Relaxed structures: K2MoO2S2

One point defect at a time was put into K2MoO2S2: O vacancy; Mo interstitial. The perfect cell has 28 atoms. Its lattice was held, and the atoms relaxed.

K2MoO2S2 (C2/c), relaxed in HSE06:
{"group": "C2/c", "cell": {"a": 11.576, "b": 7.077, "c": 10.088, "beta": 123.98}, "sites": [["K", "8f", 0.2168, 0.0554, 0.3306], ["Mo", "4e", 0, 0.4288, 0.75], ["O", "8f", 0.1482, 0.4324, 0.3326], ["S", "8f", 0.0184, 0.2437, 0.9373]]}

K2MoO2S2 (C2/c), relaxed in PBEsol:
{"group": "C2/c", "cell": {"a": 11.186, "b": 6.979, "c": 9.65, "beta": 121.71}, "sites": [["K", "8f", 0.2137, 0.0509, 0.3344], ["Mo", "4e", 0, 0.4282, 0.75], ["O", "8f", 0.1521, 0.4313, 0.3307], ["S", "8f", 0.0172, 0.2399, 0.9443]]}

K2MoO2S2 (C2/c), relaxed in r2SCAN+D3(BJ):
{"group": "C2/c", "cell": {"a": 10.981, "b": 7.045, "c": 9.51, "beta": 120.93}, "sites": [["K", "8f", 0.2077, 0.054, 0.3341], ["Mo", "4e", 0, 0.4266, 0.75], ["O", "8f", 0.1533, 0.4344, 0.3296], ["S", "8f", 0.0171, 0.2397, 0.9468]]}

A neutral O vacancy in K2MoO2S2 (C2/c), 28-atom cell, relaxed in HSE06:
27
Lattice="0 -7.0772 0 -0.2546 -3.5386 -8.3628 11.5756 0 -0.1453" pbc="T T T"
S 10.653 -8.71 -8.475
O 8.731 -6.374 -7.363
K 2.035 -7.562 -7.145
Mo 9.876 -7.518 -6.781
S 4.36 -5.463 -6.686
O 2.425 -3.211 -6.738
K 7.155 -4.166 -6.54
K -0.123 -4.04 -6.542
O 11.207 -6.636 -6.086
Mo 3.506 -3.6 -5.386
K 5.985 -7.592 -5.27
S 9.027 -8.831 -5.216
O 5.113 -2.986 -5.025
S 2.58 -8.484 -4.363
O 0.077 -3.521 -3.846
S 2.898 -5.001 -3.577
S 8.055 -5.277 -3.535
K 11.297 -6.525 -3.413
Mo 1.632 -3.106 -3.257
O 6.143 -7.697 -2.501
K 5.625 -3.25 -2.443
K 9.697 -2.909 -1.966
Mo 7.38 -6.632 -1.907
O 8.696 -7.582 -1.343
S 1.477 -2.296 -1.199
K 3.803 -7.272 -0.784
S 6.489 -5.431 -0.278

A neutral O vacancy in K2MoO2S2 (C2/c), 28-atom cell, relaxed in PBEsol:
27
Lattice="0 -6.9787 0 -0.4343 -3.4893 -8.2144 11.1852 0 0.1174" pbc="T T T"
S 10.13 -8.717 -8.039
K 1.876 -7.48 -6.979
O 8.239 -6.344 -6.933
S 4.124 -5.356 -6.617
O 2.177 -3.122 -6.584
K 6.875 -4.027 -6.437
Mo 9.401 -7.5 -6.339
K -0.274 -4.061 -6.309
O 10.762 -6.626 -5.654
Mo 3.316 -3.541 -5.268
K 5.708 -7.394 -5.107
O 4.937 -2.908 -4.929
S 8.556 -8.796 -4.757
S 2.411 -8.334 -4.195
O -0.097 -3.484 -3.683
S 2.755 -4.957 -3.459
S 7.795 -5.173 -3.422
Mo 1.476 -3.07 -3.091
K 10.823 -6.554 -2.991
O 5.794 -7.517 -2.373
K 5.389 -3.13 -2.371
Mo 7.074 -6.478 -1.777
K 9.232 -2.953 -1.542
O 8.373 -7.458 -1.155
S 1.306 -2.252 -1.029
K 3.569 -7.111 -0.787
S 6.211 -5.218 -0.173

A neutral O vacancy in K2MoO2S2 (C2/c), 28-atom cell, relaxed in r2SCAN:
27
Lattice="0 -7.086 0 -0.3882 -3.543 -8.2386 11.2427 0 0.0519" pbc="T T T"
S 10.218 -8.853 -8.143
K 1.94 -7.625 -7.052
O 8.379 -6.432 -7.034
S 4.168 -5.437 -6.645
O 2.235 -3.177 -6.602
K 6.969 -4.118 -6.46
Mo 9.509 -7.615 -6.44
K -0.234 -4.169 -6.394
O 10.878 -6.759 -5.76
Mo 3.375 -3.612 -5.295
K 5.734 -7.54 -5.148
O 4.993 -2.98 -4.953
S 8.637 -8.887 -4.847
S 2.47 -8.456 -4.21
O -0.044 -3.524 -3.757
S 7.845 -5.275 -3.425
S 2.8 -4.99 -3.432
K 10.935 -6.631 -3.075
Mo 1.505 -3.092 -3.13
O 5.81 -7.604 -2.405
K 5.45 -3.142 -2.358
Mo 7.09 -6.581 -1.787
K 9.3 -2.965 -1.647
O 8.356 -7.593 -1.16
S 1.273 -2.263 -1.065
K 3.558 -7.215 -0.831
S 6.217 -5.326 -0.177

A neutral O vacancy in K2MoO2S2 (C2/c), 28-atom cell, relaxed in r2SCAN+D3(BJ):
27
Lattice="0 -7.045 0 -0.4712 -3.5225 -8.1657 10.9797 0 0.1761" pbc="T T T"
S 9.902 -8.875 -7.926
K 1.903 -7.599 -6.994
O 8.119 -6.414 -6.816
S 4.052 -5.373 -6.643
O 2.077 -3.165 -6.508
K 6.812 -4.038 -6.411
K -0.35 -4.197 -6.258
Mo 9.239 -7.612 -6.224
O 10.621 -6.777 -5.552
Mo 3.257 -3.596 -5.238
K 5.55 -7.441 -5.078
O 4.869 -2.946 -4.911
S 8.358 -8.859 -4.622
S 2.362 -8.417 -4.13
O -0.132 -3.533 -3.657
S 7.664 -5.217 -3.377
S 2.723 -4.987 -3.376
Mo 1.418 -3.1 -3.042
K 10.626 -6.673 -2.86
O 5.593 -7.495 -2.356
K 5.302 -3.055 -2.315
Mo 6.889 -6.499 -1.737
K 8.985 -2.993 -1.441
O 8.143 -7.527 -1.101
S 1.184 -2.257 -0.985
K 3.386 -7.125 -0.821
S 6.045 -5.215 -0.135

A neutral Mo interstitial in K2MoO2S2 (C2/c), 28-atom cell, spin-polarized, relaxed in HSE06:
29
Lattice="0 -7.0772 0 -0.2546 -3.5386 -8.3628 11.5756 0 -0.1453" pbc="T T T"
S 5.656 -9.119 -8.184
S 10.779 -9.019 -7.895
K 2.077 -7.765 -7.306
O 8.803 -6.663 -6.858
K 8.289 -3.982 -6.852
Mo 4.63 -3.942 -6.758
O 3.118 -3.138 -6.755
Mo 10.12 -7.641 -6.283
S 3.994 -6.079 -5.914
K 0.897 -4.187 -5.706
K 6.593 -7.941 -5.634
O -0.171 -6.625 -5.601
O 5.941 -3.467 -5.416
S 9.398 -8.869 -4.61
Mo 5.52 -5.164 -4.408
S 1.894 -1.629 -3.83
O 5.533 -6.93 -3.119
S 7.479 -4.81 -2.977
K 4.778 -2.479 -2.991
O -0.017 -4.029 -2.855
K 10.411 -6.456 -2.712
Mo 1.2 -2.976 -2.233
Mo 6.721 -6.712 -1.68
O 2.543 -3.937 -1.688
K 3.121 -6.592 -1.628
O 8.262 -7.441 -1.401
K 9.035 -2.944 -1.236
S 0.458 -1.725 -0.561
S 5.569 -1.507 -0.369

A neutral Mo interstitial in K2MoO2S2 (C2/c), 28-atom cell, spin-polarized, relaxed in PBEsol:
29
Lattice="0 -6.9787 0 -0.4343 -3.4893 -8.2144 11.1852 0 0.1174" pbc="T T T"
S 5.407 -8.984 -7.896
S 10.421 -8.903 -7.701
K 1.975 -7.56 -7.167
K 7.921 -3.967 -6.711
O 8.344 -6.624 -6.591
Mo 4.335 -3.871 -6.404
O 2.82 -3.012 -6.441
Mo 9.714 -7.582 -6.055
O -0.21 -6.554 -5.542
S 3.671 -5.969 -5.54
K 0.572 -4.003 -5.5
K 6.283 -7.777 -5.344
O 5.642 -3.331 -5.086
S 9.027 -1.927 -4.434
Mo 5.195 -5.03 -4.115
S 1.627 -8.43 -3.636
S 7.315 -4.909 -3.044
O 5.161 -6.797 -2.896
K 4.444 -2.341 -2.782
K 10.176 -6.527 -2.575
O 10.99 -3.967 -2.649
Mo 1.01 -2.901 -2.09
Mo 6.521 -6.62 -1.575
O 2.433 -3.822 -1.613
O 8.038 -7.448 -1.331
K 2.906 -6.471 -1.34
K 8.532 -3.085 -1.038
S 0.25 -1.727 -0.375
S 5.41 -1.488 -0.167

A neutral Mo interstitial in K2MoO2S2 (C2/c), 28-atom cell, spin-polarized, relaxed in r2SCAN:
29
Lattice="0 -7.086 0 -0.3882 -3.543 -8.2386 11.2427 0 0.0519" pbc="T T T"
S 5.335 -9.074 -8.045
S 10.433 -9.015 -7.685
K 2.008 -7.728 -7.205
K 8.008 -4.034 -6.68
O 8.373 -6.714 -6.635
O 2.861 -3.083 -6.553
Mo 4.352 -3.97 -6.516
Mo 9.718 -7.675 -6.051
K 0.636 -4.121 -5.552
K 6.22 -7.903 -5.481
S 3.562 -5.991 -5.528
O 10.972 -6.635 -5.442
O 5.703 -3.445 -5.236
S 8.988 -8.957 -4.409
Mo 5.28 -5.135 -4.2
S 1.738 -8.634 -3.724
O 5.301 -6.948 -2.961
S 7.414 -4.961 -3.025
O -0.119 -4.019 -2.778
K 4.601 -2.444 -2.83
K 10.258 -6.58 -2.583
Mo 1.106 -2.957 -2.144
O 2.504 -3.901 -1.656
Mo 6.582 -6.709 -1.596
K 2.949 -6.572 -1.466
O 8.112 -7.479 -1.259
K 8.675 -3.038 -1.094
S 0.379 -1.749 -0.428
S 5.488 -1.574 -0.177

A neutral Mo interstitial in K2MoO2S2 (C2/c), 28-atom cell, spin-polarized, relaxed in r2SCAN+D3(BJ):
29
Lattice="0 -7.045 0 -0.4712 -3.5225 -8.1657 10.9797 0 0.1761" pbc="T T T"
S 5.125 -8.993 -7.939
S 10.178 -8.955 -7.543
K 1.997 -7.614 -7.169
K 7.791 -4.024 -6.574
O 8.082 -6.688 -6.494
Mo 4.143 -3.939 -6.369
O 2.675 -3.015 -6.425
Mo 9.434 -7.634 -5.906
K 0.458 -4.044 -5.47
K 5.953 -7.841 -5.376
O -0.311 -6.59 -5.444
S 3.285 -5.888 -5.299
O 5.528 -3.422 -5.127
S 8.699 -8.933 -4.283
Mo 5.102 -5.098 -4.07
S 1.672 -8.568 -3.675
S 7.29 -4.994 -2.997
O 5.124 -6.919 -2.863
K 4.507 -2.426 -2.734
O 10.788 -3.984 -2.563
K 10.076 -6.58 -2.48
Mo 1.054 -2.943 -2.109
O 2.462 -3.893 -1.657
Mo 6.438 -6.682 -1.533
K 2.799 -6.551 -1.361
O 7.95 -7.475 -1.176
K 8.419 -3.081 -0.994
S 0.359 -1.739 -0.379
S 5.337 -1.6 -0.07
